Relaxed structures: Zn3SSeTe

Biaxial strain was applied to Zn3SSeTe in the (11-20) plane. Positive strain is tensile. Indices refer to the conventional cell of the ordered crystal (P3m1). The atoms and the rest of the lattice relaxed, so that the only stress is the imposed one.

Zn3SSeTe (P3m1), -3% biaxial strain in the (11-20) plane, relaxed in PBE (GPAW):
{"group": "Cm", "cell": {"a": 6.866, "b": 4.198, "c": 19.489, "beta": 90.0}, "sites": [["S", "2a", 0.1758, 0.5, 0.6344], ["S", "2a", 0.3239, 0, 0.7858], ["Se", "2a", 0.1795, 0.5, 0.9425], ["Se", "2a", 0.3237, 0, 0.4758], ["Te", "2a", 0.1764, 0.5, 0.2996], ["Te", "2a", 0.3206, 0, 0.1151], ["Zn", "2a", 0.1621, 0.5, 0.8169], ["Zn", "2a", 0.1629, 0.5, 0.1666], ["Zn", "2a", 0.1642, 0.5, 0.515], ["Zn", "2a", 0.3341, 0, 0.3511], ["Zn", "2a", 0.3376, 0, 0.6663], ["Zn", "2a", 0.3392, 0, 0.9811]]}

Zn3SSeTe (P3m1), -1.5% biaxial strain in the (11-20) plane, relaxed in PBE (GPAW):
{"group": "Cm", "cell": {"a": 6.972, "b": 4.138, "c": 19.791, "beta": 90.0}, "sites": [["S", "2a", 0.1706, 0.5, 0.6337], ["S", "2a", 0.3293, 0, 0.7852], ["Se", "2a", 0.1719, 0.5, 0.9422], ["Se", "2a", 0.3293, 0, 0.4751], ["Te", "2a", 0.1708, 0.5, 0.2992], ["Te", "2a", 0.3283, 0, 0.115], ["Zn", "2a", 0.1647, 0.5, 0.8175], ["Zn", "2a", 0.1658, 0.5, 0.1671], ["Zn", "2a", 0.1659, 0.5, 0.5152], ["Zn", "2a", 0.3332, 0, 0.3513], ["Zn", "2a", 0.3352, 0, 0.6666], ["Zn", "2a", 0.3353, 0, 0.9818]]}

Zn3SSeTe (P3m1), +1.5% biaxial strain in the (11-20) plane, relaxed in PBE (GPAW):
{"group": "Cm", "cell": {"a": 7.184, "b": 4.042, "c": 20.393, "beta": 90.0}, "sites": [["S", "2a", 0.1637, 0.5, 0.2158], ["S", "2a", 0.3363, 0, 0.3675], ["Se", "2a", 0.1634, 0.5, 0.526], ["Se", "2a", 0.3371, 0, 0.0582], ["Te", "2a", 0.163, 0.5, 0.8851], ["Te", "2a", 0.3364, 0, 0.7013], ["Zn", "2a", 0.166, 0.5, 0.6483], ["Zn", "2a", 0.1678, 0.5, 0.017], ["Zn", "2a", 0.1685, 0.5, 0.3327], ["Zn", "2a", 0.3316, 0, 0.1815], ["Zn", "2a", 0.3328, 0, 0.4844], ["Zn", "2a", 0.3334, 0, 0.8321]]}

Zn3SSeTe (P3m1), +3% biaxial strain in the (11-20) plane, relaxed in PBE (GPAW):
{"group": "Cm", "cell": {"a": 7.29, "b": 4.002, "c": 20.695, "beta": 90.0}, "sites": [["S", "2a", 0.1616, 0.5, 0.2163], ["S", "2a", 0.3386, 0, 0.3681], ["Se", "2a", 0.1606, 0.5, 0.5263], ["Se", "2a", 0.3398, 0, 0.0585], ["Te", "2a", 0.1605, 0.5, 0.8851], ["Te", "2a", 0.3388, 0, 0.7013], ["Zn", "2a", 0.1648, 0.5, 0.6478], ["Zn", "2a", 0.1683, 0.5, 0.017], ["Zn", "2a", 0.1705, 0.5, 0.3325], ["Zn", "2a", 0.3299, 0, 0.1813], ["Zn", "2a", 0.3322, 0, 0.4841], ["Zn", "2a", 0.3343, 0, 0.8318]]}

Zn3SSeTe (P3m1), +3% biaxial strain in the (11-20) plane, other dimensions held, relaxed in PBE (GPAW):
{"group": "Cm", "cell": {"a": 7.29, "b": 4.087, "c": 20.695, "beta": 90.0}, "sites": [["S", "2a", 0.1639, 0.5, 0.2161], ["S", "2a", 0.3364, 0, 0.3679], ["Se", "2a", 0.1631, 0.5, 0.5262], ["Se", "2a", 0.3371, 0, 0.0581], ["Te", "2a", 0.1629, 0.5, 0.8846], ["Te", "2a", 0.3366, 0, 0.701], ["Zn", "2a", 0.1659, 0.5, 0.6485], ["Zn", "2a", 0.1679, 0.5, 0.0169], ["Zn", "2a", 0.1696, 0.5, 0.3326], ["Zn", "2a", 0.3308, 0, 0.1813], ["Zn", "2a", 0.3323, 0, 0.4845], ["Zn", "2a", 0.3336, 0, 0.8322]]}
